Crystal record: SnPF (P63mc)

The starting structure is that of SnS2 (P6_3mc), with S replaced by equal parts of P and F in one ordered arrangement.

Method
The geometry is from PBE+D3(BJ) (VASP, 520 eV cutoff) under symmetry constraints. Single-point runs followed with G0W0@PBE (VASP) and r2SCAN (GPAW).

Computing times, on virtual CPUs of a shared server
Method | k-points | One run
PBE+D3(BJ) (VASP) | 8×8×3 | not given
r2SCAN (GPAW) | 8×8×3 | 2.1 min on 2 CPUs
PBE0 (VASP) | 4×4×2 | not given
G0W0@PBE (VASP) | 4×4×1 | not given
One run is the wall time to compute the 6-atom cell from scratch, at fixed geometry with those k-points, plus any analysis of its bands, orbitals and charges, which differs between methods.

A machine-learned potential finds that this structure, once disturbed, distorts and gains at least 236 meV per atom. The G0W0@PBE gap is rough, as its k-mesh is coarse. The formation energy's elemental references include orthorhombic P.

Properties
Property | Method and value
Band gap (eV) | PBE+D3(BJ) gives 0.65, G0W0@PBE gives 1.31, r2SCAN gives 0.84
Formation energy (eV/atom) | PBE+D3(BJ) gives −0.694
Volume per atom (Å³) | PBE+D3(BJ) gives 20.26
Harmonic-mean electron mass (m_e) | PBE+D3(BJ) gives 0.611
Harmonic-mean hole mass (m_e) | PBE+D3(BJ) gives 0.33

In PBE+D3(BJ) the gap is indirect; the valence edge is mainly P p and Sn p; the conduction edge is mainly Sn s, F p and P p. The hybrid PBE0 in the program VASP disagrees on the band gap, giving 2.00 eV. The machine-learned potential SevenNet-0+D3(BJ) has no result, as it relaxes the parent to another structure.

Structure
data_SnPF
_symmetry_space_group_name_H-M 'P63mc'
_symmetry_Int_Tables_number 186
_cell_length_a 3.847
_cell_length_b 3.847
_cell_length_c 9.487
_cell_angle_alpha 90
_cell_angle_beta 90
_cell_angle_gamma 120
loop_
_atom_site_label
_atom_site_fract_x
_atom_site_fract_y
_atom_site_fract_z
F1 0.3333 0.6667 0.2548
P1 0 0 0.0005
Sn1 0.6667 0.3333 0.1197